Monoclinic Sc2PdZn6 from first principles

The starting structure is a calculated one from the Alexandria database (agm005753068).

How was it computed?
We optimised the atoms and lattice with plane-wave r2SCAN in VASP, keeping the symmetry. We then ran the hybrid HSE06 (VASP) and BLYP (VASP) on the result. For comparison we relaxed it with PBEsol (Quantum ESPRESSO).

Computing times, on virtual CPUs of a shared Intel Xeon server
Method | k-points | One run
r2SCAN (VASP) | 7×7×6 | not given
PBEsol (Quantum ESPRESSO) | 7×7×6 | 2 min on 16 CPUs
BLYP (VASP) | 7×7×6 | not given
OFR2 (VASP) | 7×7×6 | not given
r2SCAN-L (VASP) | 7×7×6 | not given
HSE06 (VASP) | 6×6×6 | not given
One run is the wall time to compute the 9-atom cell from scratch, at fixed geometry with those k-points, plus any analysis of its bands, orbitals and charges, which differs between methods. HSE06 (VASP) takes its exact exchange from every second k-point along each axis.

HSE06 tends to make a metal's bands too wide and its moments too large, so a GGA is often nearer to measurement. The density of states is a broadened average over interpolated bands, and can be 20% or more from the value at the Fermi level itself.

Where are the atoms?
The crystal is monoclinic, C2/m (No. 12), with a = 9.012 Å, b = 5.623 Å, c = 5.793 Å, β = 96.0°. Its sites are Sc 4i (0.336, 0, 0.133); Zn 4i (0.159, 0, 0.679), 8j (0.100, 0.273, 0.341); Pd 2a (0, 0, 0).

What does the calculation predict?
Property | Method and value
Formation energy (eV/atom) | r2SCAN gives −0.384, PBEsol gives −0.366
Volume per atom (Å³) | r2SCAN gives 16.22, PBEsol gives 15.80
Density of states at E_F (states/eV per atom) | r2SCAN gives 0.45, HSE06 gives 0.31, PBEsol gives 0.52, BLYP gives 0.57

It has no band gap in r2SCAN, and the states at the Fermi level are mainly Sc d and Zn p. It has none in HSE06 either.

What is known of its stability?
The machine-learned potential SevenNet-0 relaxes the crystal into a higher symmetry, or very nearly so.